PbSnSTe (R3m)

The starting structure is that of PbSnSeTe (R3m), with Se replaced by S.

Method
We optimised the atoms and lattice with plane-wave PBEsol in GPAW, keeping the symmetry. We then ran the hybrid HSE06 (VASP) and r2SCAN+rVV10 (VASP) on the result. For comparison we relaxed it with the machine-learned potential PET-OMAD-S.

Computing times, on virtual CPUs of a shared server
Method | k-points | One run
PBEsol (GPAW) | 8×8×8 | 2.4 min on 2 CPUs
r2SCAN+rVV10 (VASP) | 8×8×8 | not given
HSE06 (VASP) | 4×4×4 | not given
PET-OMAD-S | n/a | under 1 s on 1 CPU
One run is the wall time to compute the 4-atom cell from scratch, at fixed geometry with those k-points, plus any analysis of its bands, orbitals and charges, which differs between methods.

Spin-orbit coupling is left out of the properties listed below, though the crystal holds Pb and Te. The formation energy's elemental references include the S8 molecule.

Structure
The crystal is trigonal (R3m). Its primitive cell in JSON:
{"lattice_angstrom": [[-4.3017, 0.0, 0.0], [-2.1508, -3.7254, 0.0], [2.1508, 1.2418, 6.9968]], "species": ["S", "Sn", "Te", "Pb"], "fractional": [[0.2464, 0.2464, 0.7392], [0.5095, 0.5095, 0.5284], [0.7527, 0.7527, 0.2581], [0.9914, 0.9914, 0.9743]]}

Sn has 3 S at 2.89 and 3 Te at 3.12 Å.

Stability
The polar vibrations of monochalcogenides of Ge, Sn or Pb are sensitive to the pseudopotential, the basis and, with a narrow gap or none, the k-mesh. Under one functional, two programs can differ on them by tens of cm⁻¹, and even on whether the cell is stable, so a difference between methods needn't come from the functional. At 0 K, PBEsol finds no imaginary vibration at the zone centre.

Properties
Band gap (eV): PBEsol gives 0.11, HSE06 gives 0.34, r2SCAN+rVV10 gives 0.24
Formation energy (eV/atom): PBEsol gives −0.397, PET-OMAD-S gives −0.401
Volume per atom (Å³): PBEsol gives 28.03, PET-OMAD-S gives 28.30
Bulk modulus (GPa): PBEsol gives 53, PET-OMAD-S gives 46
Shear modulus (GPa): PBEsol gives 30, PET-OMAD-S gives 23
Debye temperature from elasticity (K): PBEsol gives 222, PET-OMAD-S gives 194

The PBEsol gap is so narrow that the bands may be crossed or inverted.